Relaxed structures: SbP5

One point defect at a time was put into SbP5: P vacancy (site 2 of 5); P vacancy (site 4 of 5). The perfect cell has 60 atoms. Its lattice was held, and the atoms relaxed.

SbP5 (Cm), relaxed in r2SCAN+D3(BJ):
{"group": "Cm", "cell": {"a": 12.988, "b": 3.505, "c": 5.612, "beta": 106.67}, "sites": [["P", "2a", 0.1484, 0.5, 0.1038], ["P", "2a", 0.1659, 0.5, 0.5157], ["P", "2a", 0.2785, 0, 0.6563], ["P", "2a", 0.3706, 0, 0.3775], ["P", "2a", 0.4848, 0.5, 0.5144], ["Sb", "2a", 0.002, 0, 0.9979]]}

SbP5 (Cm), relaxed in rVV10:
{"group": "Cm", "cell": {"a": 13.79, "b": 3.54, "c": 5.742, "beta": 107.9}, "sites": [["P", "2a", 0.1466, 0.5, 0.1038], ["P", "2a", 0.1719, 0.5, 0.5182], ["P", "2a", 0.282, 0, 0.6534], ["P", "2a", 0.3676, 0, 0.374], ["P", "2a", 0.478, 0.5, 0.5147], ["Sb", "2a", 0.004, 0, 0.0017]]}

A neutral P vacancy (site 2 of 5) in SbP5 (Cm), 60-atom cell, relaxed in r2SCAN+D3(BJ):
59
Lattice="7.263 -8.7627 0.0703 7.263 8.7627 0.0703 -5.8849 0 9.5564" pbc="T T T"
Sb 7.262 -5.297 0.118
Sb 7.256 -1.771 0.124
Sb 7.269 1.749 0.084
P 1.653 -1.766 0.901
P 1.625 1.728 0.914
P 8.818 -3.527 1.038
P 8.828 -0.009 1.011
P 8.868 3.496 0.968
P 4.304 0.017 1.74
P 4.298 -3.543 1.755
P 11.495 1.763 1.82
P 4.317 3.53 1.788
P 11.553 -1.755 1.887
P 5.658 -5.285 2.226
P 5.691 1.764 2.24
P 5.65 -1.76 2.274
P 12.908 0.031 2.301
P 5.71 5.271 2.257
P 0.283 -1.845 3.878
P 7.183 -0.009 4.01
P 7.282 3.453 4.001
P 7.137 -3.466 4.075
P 1.578 -0.087 4.276
P 1.499 -3.674 4.379
P 8.578 -1.745 4.449
P 8.611 1.683 4.438
P 0.781 3.189 4.481
Sb -2.366 0.26 4.652
Sb 4.099 -1.689 4.779
Sb 4.205 1.877 4.844
Sb 4.384 5.411 4.859
Sb 4.411 -5.293 5.021
P -1.116 -1.696 5.631
P -0.838 2.068 5.647
P 5.708 0.034 5.71
P 5.769 -3.328 5.812
P 5.874 3.557 5.766
P 1.344 -0.036 6.446
P 1.367 -3.583 6.586
P 1.325 3.528 6.617
P 8.562 -1.77 6.666
P 8.591 1.727 6.664
P 2.681 1.741 7.006
P 2.74 5.297 6.996
P 2.75 -5.328 7.075
P 2.707 -1.796 7.054
P 9.961 -0.034 7.099
P -2.867 -1.783 8.675
P -2.901 1.792 8.694
P 4.343 3.482 8.722
P 4.307 -3.497 8.805
P 4.297 -0.031 8.763
P -1.496 -3.542 9.089
P -1.508 0.015 9.079
P -1.532 3.549 9.123
P 5.694 -1.751 9.214
P 5.706 1.711 9.161
Sb -5.719 -0.027 9.389
Sb 1.423 5.268 9.625

A neutral P vacancy (site 2 of 5) in SbP5 (Cm), 60-atom cell, relaxed in rVV10:
59
Lattice="7.4915 -8.8496 0.2322 7.4915 8.8496 0.2322 -5.8602 0 9.8762" pbc="T T T"
Sb 7.541 -5.337 0.301
Sb 7.547 -1.786 0.303
Sb 7.543 1.767 0.27
P 1.714 -1.773 0.913
P 1.679 1.719 0.945
P 9.162 3.537 1.213
P 9.12 -3.561 1.296
P 9.126 -0.003 1.265
P 4.459 -3.565 1.919
P 4.448 0.009 1.888
P 4.462 3.544 1.942
P 11.912 -1.78 2.238
P 11.875 1.793 2.187
P 5.841 -5.331 2.42
P 5.831 -1.773 2.423
P 5.864 1.766 2.389
P 5.869 5.316 2.415
P 13.31 0.032 2.661
P 0.426 -1.861 4.08
P 7.558 -0.012 4.417
P 7.651 3.486 4.407
P 7.471 -3.497 4.498
P 1.727 -0.085 4.528
P 1.649 -3.713 4.643
P 0.927 3.254 4.747
Sb -2.327 0.267 4.778
P 8.948 -1.772 4.912
P 8.996 1.694 4.894
Sb 4.381 -1.703 5.122
Sb 4.475 1.906 5.166
Sb 4.652 5.471 5.172
Sb 4.662 -5.321 5.346
P -1.055 -1.701 5.812
P -0.781 2.1 5.828
P 6.004 0.049 6.099
P 6.046 -3.358 6.236
P 6.16 3.606 6.156
P 1.494 -0.04 6.742
P 1.518 -3.612 6.896
P 1.459 3.541 6.936
P 8.917 -1.806 7.172
P 8.949 1.747 7.165
P 2.859 1.749 7.301
P 2.898 5.329 7.305
P 2.913 -5.379 7.4
P 2.883 -1.816 7.369
P 10.348 -0.043 7.593
P -2.691 -1.808 9.032
P -2.734 1.796 9.064
P 4.699 -0.018 9.345
P 4.75 3.516 9.298
P 4.704 -3.531 9.383
P -1.308 -3.583 9.53
P -1.318 0.003 9.504
P -1.35 3.576 9.561
Sb -5.675 -0.031 9.673
P 6.105 -1.761 9.841
P 6.126 1.732 9.804
Sb 1.719 5.308 10.109

A neutral P vacancy (site 4 of 5) in SbP5 (Cm), 60-atom cell, relaxed in r2SCAN+D3(BJ):
59
Lattice="7.263 -8.7627 0.0703 7.263 8.7627 0.0703 -5.8849 0 9.5564" pbc="T T T"
Sb 7.287 -5.285 0.117
Sb 0.075 0 0.054
Sb 7.287 5.285 0.117
Sb 7.173 -1.784 0.164
Sb 7.173 1.784 0.164
P 8.828 -3.498 1.02
P 1.627 -1.762 0.98
P 8.728 0 1.042
P 1.627 1.762 0.98
P 8.828 3.498 1.02
P 4.287 -3.588 1.785
P 4.287 3.588 1.785
P 11.577 -1.72 1.852
P 11.577 1.72 1.852
P 5.401 -1.753 2.119
P 5.401 1.753 2.119
P 5.678 -5.318 2.22
P 5.678 5.318 2.22
P 12.967 0 2.288
P 7.316 -3.506 3.945
P 0.065 -1.759 3.929
P 7.326 0 3.916
P 0.065 1.759 3.929
P 7.316 3.506 3.945
P 1.442 -3.521 4.356
P 8.701 -1.751 4.391
P 1.437 0 4.373
P 8.701 1.751 4.391
P 1.442 3.521 4.356
Sb 4.375 -1.76 4.728
Sb 4.375 1.76 4.728
Sb 4.381 -5.267 4.901
Sb -2.863 0 4.863
Sb 4.381 5.267 4.901
P 5.948 -3.475 5.739
P -1.281 -1.762 5.746
P 5.912 0 5.668
P -1.281 1.762 5.746
P 5.948 3.475 5.739
P 1.391 -3.519 6.568
P 8.654 -1.747 6.609
P 1.364 0 6.579
P 8.654 1.747 6.609
P 1.391 3.519 6.568
P 2.779 -5.275 7.04
P 2.756 -1.751 7.013
P 2.756 1.751 7.013
P 2.779 5.275 7.04
P 10.034 0 7.091
P 4.286 -3.484 8.772
P -2.831 -1.679 8.801
P 4.233 0 8.796
P -2.831 1.679 8.801
P 4.286 3.484 8.772
P -1.571 -3.542 9.122
P -1.571 3.542 9.122
P 5.648 -1.72 9.183
P 5.648 1.72 9.183
P -1.511 0 9.521

A neutral P vacancy (site 4 of 5) in SbP5 (Cm), 60-atom cell, relaxed in rVV10:
59
Lattice="7.4915 -8.8496 0.2322 7.4915 8.8496 0.2322 -5.8602 0 9.8762" pbc="T T T"
Sb 0.084 0 0.053
Sb 7.545 -5.317 0.299
Sb 7.545 5.317 0.299
Sb 7.504 -1.792 0.361
Sb 7.504 1.792 0.361
P 1.66 -1.769 1.04
P 1.66 1.769 1.04
P 9.147 -3.545 1.265
P 9.093 0 1.283
P 9.147 3.545 1.265
P 4.431 -3.599 1.957
P 4.431 3.599 1.957
P 11.948 -1.746 2.158
P 11.948 1.746 2.158
P 5.54 -1.744 2.327
P 5.54 1.744 2.327
P 5.84 -5.36 2.381
P 5.84 5.36 2.381
P 13.351 0 2.599
P 0.202 -1.775 4.174
P 0.202 1.775 4.174
P 7.72 0 4.297
P 7.701 -3.553 4.355
P 7.701 3.553 4.355
P 1.606 -3.54 4.655
P 1.58 0 4.681
P 1.606 3.54 4.655
P 9.105 -1.777 4.83
P 9.105 1.777 4.83
Sb 4.677 -1.784 4.994
Sb -2.813 0 5.014
Sb 4.677 1.784 4.994
Sb 4.647 -5.305 5.227
Sb 4.647 5.305 5.227
P -1.232 -1.787 5.973
P 6.212 0 6.003
P -1.232 1.787 5.973
P 6.244 -3.497 6.123
P 6.244 3.497 6.123
P 1.514 -3.564 6.913
P 1.425 0 6.935
P 1.514 3.564 6.913
P 9.043 -1.766 7.09
P 9.043 1.766 7.09
P 2.96 -5.325 7.361
P 2.862 -1.759 7.389
P 2.862 1.759 7.389
P 2.96 5.325 7.361
P 10.447 0 7.562
P -2.721 -1.7 9.165
P -2.721 1.7 9.165
P 4.684 -3.542 9.333
P 4.646 0 9.34
P 4.684 3.542 9.333
P -1.388 -3.542 9.567
P -1.388 3.542 9.567
P 6.073 -1.754 9.767
P -1.366 0 9.758
P 6.073 1.754 9.767
